Relaxed structures: TiO2

Films of TiO2 with (110) faces were cut to different thicknesses. Each has the bulk's composition, and bare surfaces. The in-plane lattice was held at the bulk's, and all atoms relaxed.

The (110) surface of TiO2 (P42/mnm), 6.5 Å film, relaxed in PBEsol (VASP):
12
Lattice="2.9426 0 0 0 6.4973 0 0 0 18.791" pbc="T T F"
O 0 0 6.408
Ti 1.471 0 7.467
O 1.471 2.011 7.662
O 1.471 4.486 7.662
Ti 0 3.249 8.043
O 0 0 8.975
O 0 3.249 9.816
Ti 0 0 10.748
O 1.471 1.237 11.129
O 1.471 5.26 11.129
Ti 1.471 3.249 11.324
O 0 3.249 12.383

The (110) surface of TiO2 (P42/mnm), 13.0 Å film, relaxed in PBEsol (VASP):
24
Lattice="2.9426 0 0 0 6.4973 0 0 0 25.2884" pbc="T T F"
O 0 0 6.389
Ti 1.471 0 7.454
O 1.471 2.023 7.585
O 1.471 4.475 7.585
Ti 0 3.249 7.942
O 0 0 8.943
O 0 3.249 9.734
Ti 0 0 10.756
O 1.471 1.28 10.972
O 1.471 5.217 10.972
Ti 1.471 3.249 11.16
O 0 3.249 12.301
O 0 0 12.988
Ti 1.471 0 14.129
O 1.471 1.969 14.317
O 1.471 4.529 14.317
Ti 0 3.249 14.533
O 0 0 15.554
O 0 3.249 16.345
Ti 0 0 17.346
O 1.471 1.226 17.704
O 1.471 5.271 17.704
Ti 1.471 3.249 17.834
O 0 3.249 18.9
